Relaxed structures: Pb2Cd2S3Se

In Pb2Cd2S3Se, every Pb atom was replaced by Mg, Zn, Sn or Hg. Each began in the structure of Pb2Cd2S3Se, and the atoms and the lattice relaxed within its symmetry.

Pb2Cd2S3Se (Pmm2), unstable to distortion according to a learned potential, relaxed in PBEsol (VASP):
{"group": "Pmm2", "cell": {"a": 4.31, "b": 8.849, "c": 6.373}, "sites": [["Cd", "2h", 0.5, 0.2409, 0.4957], ["Pb", "1a", 0, 0, 0.9975], ["Pb", "1b", 0, 0.5, 0.0195], ["S", "1c", 0.5, 0, 0.7134], ["S", "2g", 0, 0.2427, 0.2831], ["Se", "1d", 0.5, 0.5, 0.7121]]}

Pb2Cd2S3Se (Pmm2), unstable to distortion according to a learned potential, relaxed in r2SCAN (VASP):
{"group": "Pmm2", "cell": {"a": 4.344, "b": 8.915, "c": 6.441}, "sites": [["Cd", "2h", 0.5, 0.241, 0.4958], ["Pb", "1a", 0, 0, 0.9972], ["Pb", "1b", 0, 0.5, 0.0192], ["S", "1c", 0.5, 0, 0.7136], ["S", "2g", 0, 0.2426, 0.2828], ["Se", "1d", 0.5, 0.5, 0.7128]]}

Pb2Cd2S3Se (Pmm2), unstable to distortion according to a learned potential, relaxed in WC (GPAW):
{"group": "Pmm2", "cell": {"a": 4.299, "b": 8.83, "c": 6.368}, "sites": [["Cd", "2h", 0.5, 0.2409, 0.4957], ["Pb", "1a", 0, 0, 0.9975], ["Pb", "1b", 0, 0.5, 0.0196], ["S", "1c", 0.5, 0, 0.7127], ["S", "2g", 0, 0.2427, 0.2837], ["Se", "1d", 0.5, 0.5, 0.7115]]}

Pb2Cd2S3Se (Pmm2), unstable to distortion according to a learned potential, relaxed in SCAN (VASP):
{"group": "Pmm2", "cell": {"a": 4.309, "b": 8.88, "c": 6.441}, "sites": [["Cd", "2h", 0.5, 0.2422, 0.4968], ["Pb", "1a", 0, 0, 0.9964], ["Pb", "1b", 0, 0.5, 0.0205], ["S", "1c", 0.5, 0, 0.7116], ["S", "2g", 0, 0.2423, 0.2822], ["Se", "1d", 0.5, 0.5, 0.7136]]}

Mg2Cd2S3Se (Pmm2), relaxed in HSE06 (VASP):
{"group": "Pmm2", "cell": {"a": 4.143, "b": 8.277, "c": 5.8}, "sites": [["Cd", "2h", 0.5, 0.2422, 0.4939], ["Mg", "1a", 0, 0, 0.9943], ["Mg", "1b", 0, 0.5, 0.0193], ["S", "1c", 0.5, 0, 0.7642], ["S", "2g", 0, 0.2448, 0.2362], ["Se", "1d", 0.5, 0.5, 0.7619]]}

Mg2Cd2S3Se (Pmm2), relaxed in PBEsol (VASP):
{"group": "Pmm2", "cell": {"a": 4.123, "b": 8.243, "c": 5.754}, "sites": [["Cd", "2h", 0.5, 0.2419, 0.4937], ["Mg", "1a", 0, 0, 0.9938], ["Mg", "1b", 0, 0.5, 0.0206], ["S", "1c", 0.5, 0, 0.7622], ["S", "2g", 0, 0.2444, 0.2381], ["Se", "1d", 0.5, 0.5, 0.7597]]}

Mg2Cd2S3Se (Pmm2), relaxed in r2SCAN (VASP):
{"group": "Pmm2", "cell": {"a": 4.139, "b": 8.263, "c": 5.798}, "sites": [["Cd", "2h", 0.5, 0.2421, 0.4938], ["Mg", "1a", 0, 0, 0.9943], ["Mg", "1b", 0, 0.5, 0.0192], ["S", "1c", 0.5, 0, 0.765], ["S", "2g", 0, 0.2448, 0.2358], ["Se", "1d", 0.5, 0.5, 0.7623]]}

Mg2Cd2S3Se (Pmm2), relaxed in WC (GPAW):
{"group": "Pmm2", "cell": {"a": 4.119, "b": 8.238, "c": 5.746}, "sites": [["Cd", "2h", 0.5, 0.242, 0.4937], ["Mg", "1a", 0, 0, 0.9937], ["Mg", "1b", 0, 0.5, 0.0208], ["S", "1c", 0.5, 0, 0.7611], ["S", "2g", 0, 0.2444, 0.2391], ["Se", "1d", 0.5, 0.5, 0.7588]]}

Zn2Cd2S3Se (Pmm2), relaxed in HSE06 (VASP):
{"group": "Pmm2", "cell": {"a": 4.035, "b": 8.03, "c": 5.768}, "sites": [["Cd", "2h", 0.5, 0.2422, 0.4935], ["S", "1c", 0.5, 0, 0.7756], ["S", "2g", 0, 0.2455, 0.2265], ["Se", "1d", 0.5, 0.5, 0.7732], ["Zn", "1a", 0, 0, 0.9949], ["Zn", "1b", 0, 0.5, 0.0164]]}

Zn2Cd2S3Se (Pmm2), relaxed in r2SCAN (VASP):
{"group": "Pmm2", "cell": {"a": 4.019, "b": 7.991, "c": 5.762}, "sites": [["Cd", "2h", 0.5, 0.242, 0.4933], ["S", "1c", 0.5, 0, 0.7778], ["S", "2g", 0, 0.2455, 0.2245], ["Se", "1d", 0.5, 0.5, 0.7747], ["Zn", "1a", 0, 0, 0.995], ["Zn", "1b", 0, 0.5, 0.0171]]}

Zn2Cd2S3Se (Pmm2), relaxed in WC (GPAW):
{"group": "Pmm2", "cell": {"a": 3.986, "b": 7.927, "c": 5.709}, "sites": [["Cd", "2h", 0.5, 0.2416, 0.4931], ["S", "1c", 0.5, 0, 0.7769], ["S", "2g", 0, 0.2453, 0.2257], ["Se", "1d", 0.5, 0.5, 0.7735], ["Zn", "1a", 0, 0, 0.9947], ["Zn", "1b", 0, 0.5, 0.0173]]}

Sn2Cd2S3Se (Pmm2), unstable to distortion according to a learned potential, relaxed in PBEsol (VASP):
{"group": "Pmm2", "cell": {"a": 4.251, "b": 8.814, "c": 6.324}, "sites": [["Cd", "2h", 0.5, 0.2411, 0.4959], ["S", "1c", 0.5, 0, 0.7174], ["S", "2g", 0, 0.2413, 0.276], ["Se", "1d", 0.5, 0.5, 0.718], ["Sn", "1a", 0, 0, 0.9976], ["Sn", "1b", 0, 0.5, 0.0232]]}

Sn2Cd2S3Se (Pmm2), unstable to distortion according to a learned potential, relaxed in r2SCAN (VASP):
{"group": "Pmm2", "cell": {"a": 4.282, "b": 8.876, "c": 6.396}, "sites": [["Cd", "2h", 0.5, 0.2409, 0.496], ["S", "1c", 0.5, 0, 0.7179], ["S", "2g", 0, 0.2411, 0.2759], ["Se", "1d", 0.5, 0.5, 0.7185], ["Sn", "1a", 0, 0, 0.9978], ["Sn", "1b", 0, 0.5, 0.022]]}

Sn2Cd2S3Se (Pmm2), unstable to distortion according to a learned potential, relaxed in WC (GPAW):
{"group": "Pmm2", "cell": {"a": 4.24, "b": 8.792, "c": 6.317}, "sites": [["Cd", "2h", 0.5, 0.2411, 0.4959], ["S", "1c", 0.5, 0, 0.7168], ["S", "2g", 0, 0.2412, 0.2765], ["Se", "1d", 0.5, 0.5, 0.7173], ["Sn", "1a", 0, 0, 0.9976], ["Sn", "1b", 0, 0.5, 0.0234]]}

Hg2Cd2S3Se (Pmm2), relaxed in HSE06 (VASP):
{"group": "Pmm2", "cell": {"a": 4.229, "b": 8.465, "c": 5.951}, "sites": [["Cd", "2h", 0.5, 0.2425, 0.494], ["Hg", "1a", 0, 0, 0.9939], ["Hg", "1b", 0, 0.5, 0.0178], ["S", "1c", 0.5, 0, 0.7484], ["S", "2g", 0, 0.2449, 0.2522], ["Se", "1d", 0.5, 0.5, 0.7475]]}

Hg2Cd2S3Se (Pmm2), relaxed in PBEsol (VASP):
{"group": "Pmm2", "cell": {"a": 4.191, "b": 8.396, "c": 5.908}, "sites": [["Cd", "2h", 0.5, 0.2422, 0.4938], ["Hg", "1a", 0, 0, 0.9937], ["Hg", "1b", 0, 0.5, 0.0196], ["S", "1c", 0.5, 0, 0.7474], ["S", "2g", 0, 0.2445, 0.2528], ["Se", "1d", 0.5, 0.5, 0.7462]]}

Hg2Cd2S3Se (Pmm2), relaxed in r2SCAN (VASP):
{"group": "Pmm2", "cell": {"a": 4.23, "b": 8.466, "c": 5.949}, "sites": [["Cd", "2h", 0.5, 0.2427, 0.4938], ["Hg", "1a", 0, 0, 0.993], ["Hg", "1b", 0, 0.5, 0.0194], ["S", "1c", 0.5, 0, 0.7469], ["S", "2g", 0, 0.2444, 0.2532], ["Se", "1d", 0.5, 0.5, 0.7465]]}

Hg2Cd2S3Se (Pmm2), relaxed in WC (GPAW):
{"group": "Pmm2", "cell": {"a": 4.188, "b": 8.395, "c": 5.909}, "sites": [["Cd", "2h", 0.5, 0.2423, 0.4938], ["Hg", "1a", 0, 0, 0.9935], ["Hg", "1b", 0, 0.5, 0.0196], ["S", "1c", 0.5, 0, 0.7456], ["S", "2g", 0, 0.2445, 0.2544], ["Se", "1d", 0.5, 0.5, 0.7448]]}

Hg2Cd2S3Se (Pmm2), relaxed in SCAN (VASP):
{"group": "Pmm2", "cell": {"a": 4.216, "b": 8.435, "c": 5.911}, "sites": [["Cd", "2h", 0.5, 0.2409, 0.4935], ["Hg", "1a", 0, 0, 0.996], ["Hg", "1b", 0, 0.5, 0.0164], ["S", "1c", 0.5, 0, 0.7497], ["S", "2g", 0, 0.2451, 0.2524], ["Se", "1d", 0.5, 0.5, 0.746]]}

Sn2Cd2S3Se (Pmm2), held on the lattice of Pb2Cd2S3Se, relaxed in HSE06 (VASP):
{"group": "Pmm2", "cell": {"a": 4.36, "b": 8.943, "c": 6.423}, "sites": [["Cd", "2h", 0.5, 0.2402, 0.495], ["S", "1c", 0.5, 0, 0.72], ["S", "2g", 0, 0.2416, 0.2765], ["Se", "1d", 0.5, 0.5, 0.7198], ["Sn", "1a", 0, 0, 0.998], ["Sn", "1b", 0, 0.5, 0.0192]]}

Sn2Cd2S3Se (Pmm2), held on the lattice of Pb2Cd2S3Se, relaxed in PBEsol (VASP):
{"group": "Pmm2", "cell": {"a": 4.31, "b": 8.849, "c": 6.373}, "sites": [["Cd", "2h", 0.5, 0.2407, 0.4951], ["S", "1c", 0.5, 0, 0.7188], ["S", "2g", 0, 0.2416, 0.277], ["Se", "1d", 0.5, 0.5, 0.7185], ["Sn", "1a", 0, 0, 0.9975], ["Sn", "1b", 0, 0.5, 0.021]]}

Sn2Cd2S3Se (Pmm2), held on the lattice of Pb2Cd2S3Se, relaxed in r2SCAN (VASP):
{"group": "Pmm2", "cell": {"a": 4.344, "b": 8.915, "c": 6.441}, "sites": [["Cd", "2h", 0.5, 0.2404, 0.4952], ["S", "1c", 0.5, 0, 0.7192], ["S", "2g", 0, 0.2413, 0.277], ["Se", "1d", 0.5, 0.5, 0.7189], ["Sn", "1a", 0, 0, 0.9977], ["Sn", "1b", 0, 0.5, 0.0199]]}

Sn2Cd2S3Se (Pmm2), held on the lattice of Pb2Cd2S3Se, relaxed in WC (GPAW):
{"group": "Pmm2", "cell": {"a": 4.299, "b": 8.83, "c": 6.368}, "sites": [["Cd", "2h", 0.5, 0.2407, 0.4951], ["S", "1c", 0.5, 0, 0.7181], ["S", "2g", 0, 0.2416, 0.2776], ["Se", "1d", 0.5, 0.5, 0.7179], ["Sn", "1a", 0, 0, 0.9974], ["Sn", "1b", 0, 0.5, 0.0211]]}
